Relaxed structures: Fe5As

In Fe5As, every Fe atom was replaced by Co or Cu. Each began in the structure of Fe5As, and the atoms and the lattice relaxed within its symmetry.

Fe5As (Cmmm), spin-polarized, relaxed in HSE06 (doubtful):
{"group": "Cmmm", "cell": {"a": 3.399, "b": 11.863, "c": 3.892}, "sites": [["As", "2c", 0, 0.5, 0.5], ["Fe", "2a", 0, 0, 0], ["Fe", "4i", 0, 0.3341, 0], ["Fe", "4j", 0, 0.1675, 0.5]]}

Co5As (Cmmm), spin-polarized, relaxed in r2SCAN (doubtful):
{"group": "Cmmm", "cell": {"a": 3.654, "b": 10.264, "c": 3.663}, "sites": [["As", "2c", 0, 0.5, 0.5], ["Co", "2a", 0, 0, 0], ["Co", "4i", 0, 0.3253, 0], ["Co", "4j", 0, 0.1708, 0.5]]}

Cu5As (Cmmm), relaxed in r2SCAN:
{"group": "Cmmm", "cell": {"a": 3.651, "b": 11.064, "c": 3.649}, "sites": [["As", "2c", 0, 0.5, 0.5], ["Cu", "2a", 0, 0, 0], ["Cu", "4i", 0, 0.3281, 0], ["Cu", "4j", 0, 0.1682, 0.5]]}

Cu5As (Cmmm), relaxed in HSE06:
{"group": "Cmmm", "cell": {"a": 3.698, "b": 11.178, "c": 3.683}, "sites": [["As", "2c", 0, 0.5, 0.5], ["Cu", "2a", 0, 0, 0], ["Cu", "4i", 0, 0.3298, 0], ["Cu", "4j", 0, 0.1672, 0.5]]}

Cu5As (Cmmm), held on the lattice of Fe5As, relaxed in PBEsol:
{"group": "Cmmm", "cell": {"a": 2.913, "b": 11.842, "c": 3.893}, "sites": [["As", "2c", 0, 0.5, 0.5], ["Cu", "2a", 0, 0, 0], ["Cu", "4i", 0, 0.3293, 0], ["Cu", "4j", 0, 0.1688, 0.5]]}

Cu5As (Cmmm), held on the lattice of Fe5As, relaxed in r2SCAN (doubtful: it relaxed to a cell whose proportions differ from the given one's by over 8%):
{"group": "Cmmm", "cell": {"a": 3.185, "b": 11.733, "c": 3.946}, "sites": [["As", "2c", 0, 0.5, 0.5], ["Cu", "2a", 0, 0, 0], ["Cu", "4i", 0, 0.328, 0], ["Cu", "4j", 0, 0.1689, 0.5]]}

Cu5As (Cmmm), held on the lattice of Fe5As, relaxed in HSE06 (doubtful: it relaxed to a cell whose proportions differ from the given one's by over 8%):
{"group": "Cmmm", "cell": {"a": 3.287, "b": 12.004, "c": 3.957}, "sites": [["As", "2c", 0, 0.5, 0.5], ["Cu", "2a", 0, 0, 0], ["Cu", "4i", 0, 0.328, 0], ["Cu", "4j", 0, 0.1681, 0.5]]}
